Relaxed structures: Cd

Films of Cd with (0001) faces were cut to different thicknesses. Each has the bulk's composition, and bare surfaces. The in-plane lattice was held at the bulk's, and all atoms relaxed.

Cd (P63/mmc), relaxed in PBE (GPAW):
{"group": "P6_3/mmc", "cell": {"a": 3.02, "c": 5.684}, "sites": [["Cd", "2c", "1/3", "2/3", 0.25]]}

The (0001) surface of Cd (P63/mmc), 7.9 Å film, relaxed in PBE (GPAW):
3
Lattice="3.02 0 0 -1.51 2.6154 0 0 0 18.2952" pbc="T T F"
Cd 0 1.744 6.327
Cd 1.51 0.872 9.148
Cd 0 1.744 11.968

The (0001) surface of Cd (P63/mmc), 10.6 Å film, relaxed in PBE (GPAW):
4
Lattice="3.02 0 0 -1.51 2.6154 0 0 0 20.9427" pbc="T T F"
Cd 0 1.744 6.22
Cd 1.51 0.872 9.097
Cd 0 1.744 11.846
Cd 1.51 0.872 14.723

The (0001) surface of Cd (P63/mmc), 13.2 Å film, relaxed in PBE (GPAW):
5
Lattice="3.02 0 0 -1.51 2.6154 0 0 0 23.5903" pbc="T T F"
Cd 0 1.744 6.191
Cd 1.51 0.872 9.038
Cd 0 1.744 11.795
Cd 1.51 0.872 14.552
Cd 0 1.744 17.399

The (0001) surface of Cd (P63/mmc), 15.9 Å film, relaxed in PBE (GPAW):
6
Lattice="3.02 0 0 -1.51 2.6154 0 0 0 26.2379" pbc="T T F"
Cd 0 1.744 5.94
Cd 1.51 0.872 8.803
Cd 0 1.744 11.633
Cd 1.51 0.872 14.605
Cd 0 1.744 17.435
Cd 1.51 0.872 20.298
